Orthorhombic Au5Cl3Br2 from first principles

This crystal was derived from Ag5Cl3I2 (Immm; itself made from AgCl by substitution) by replacing I by Br, then replacing Ag by Au.

Structure relaxed by PBEsol in the program GPAW.

Computing times, on virtual CPUs of a shared server
Method | k-points | One run
PBEsol (GPAW) | 7×7×7 | 3.4 min on 8 CPUs
r2SCAN (Quantum ESPRESSO) | 7×7×7 | not given
One run is the wall time to compute the 10-atom cell from scratch, at fixed geometry with those k-points, plus any analysis of its bands, orbitals and charges, which differs between methods.

The cell's proportions changed by 22% as it relaxed. A machine-learned potential finds that this structure, once disturbed, distorts and gains at least 315 meV per atom. Relaxed with PBEsol (VASP) in place of PBEsol (GPAW), this cell has proportions that differ by 4%, so its geometry is uncertain. The density of states is a broadened average over interpolated bands, and can be 20% or more from the value at the Fermi level itself. The formation energy's elemental references include the Br2 molecule.

Method | Formation energy (eV/atom) | Volume per atom (Å³) | Density of states at E_F (states/eV per atom)
PBEsol | 0.142 | 21.47 | 0.20

It has no band gap in PBEsol, and the states at the Fermi level are mainly Au d and Au s. The machine-learned potential PET-OMat-S has no result, as it relaxes the crystal to another structure.

In PBEsol it is unstable against its elements.

The crystal is orthorhombic (Immm). Its primitive cell in extended XYZ format, in Å:
10
Lattice="0 -4.1107 0 -6.0319 0 0 3.0159 2.0553 -8.6585" pbc="T T T"
Cl -3.016 0 -1.653
Cl 0 -2.055 0
Cl 0 -2.055 -7.005
Au 0 0 -1.642
Au -3.016 -2.055 0
Au -3.016 -2.055 -7.016
Au 0 0 -5.331
Au -3.016 -2.055 -3.327
Br -3.016 0 -5.2
Br 0 -2.055 -3.459